Computed properties of Li2BiH5 (I4/m)

Li2BiH5 was built from Li2BiF5 (I4/m) by replacing F by H.

How was it computed?
We optimised the atoms and lattice with plane-wave LDA in VASP, keeping the symmetry. For comparison we relaxed it with the machine-learned potential SevenNet-l3i5+D3(BJ).

Computing times, on virtual CPUs of a shared server
Method | k-points | One run
LDA (VASP) | 7×7×7 | 71 s on 1 CPU
SevenNet-l3i5+D3(BJ) | n/a | 1 s on 1 CPU
One run is the wall time to compute the 8-atom cell from scratch, at fixed geometry with those k-points, plus any analysis of its bands, orbitals and charges, which differs between methods.

A machine-learned potential finds that this structure, once disturbed, distorts and gains at least 82 meV per atom. The relaxed crystal lies within 0.1 Å of the higher symmetry I4/mmm. In a test of crystals so near a higher symmetry, about one in twenty had stopped over 1 meV per atom short of its minimum. A review of the runs doubts the volume per atom and highest phonon at Γ from SevenNet-l3i5+D3(BJ), as this method may have relaxed the cell to another structure than the given one. A review of the runs doubts the volume per atom from LDA (VASP), as the cell's symmetry or starting geometry may have kept it from a lower structure.

What does the calculation predict?
Formation energy (eV/atom): LDA gives 0.075, SevenNet-l3i5+D3(BJ) gives 0.182
Volume per atom (Å³): LDA gives 13.40, SevenNet-l3i5+D3(BJ) gives 11.23
Highest TO phonon at Γ (cm⁻¹): LDA gives 1529, SevenNet-l3i5+D3(BJ) gives 1462

It has no band gap in LDA.

What is known of its stability?
At 0 K, LDA finds it unstable, with imaginary vibration at the zone centre (down to 2095i cm⁻¹). In LDA it is unstable against its elements.

Where are the atoms?
Tetragonal, I4/m (No. 87), with a = 6.846 Å, c = 4.573 Å
Li 4d (0, 1/2, 1/4)
H 8h (0.006, 0.305, 0), 2b (0, 0, 1/2)
Bi 2a (0, 0, 0)

Bi has 6 H at 2.09 to 2.29 Å.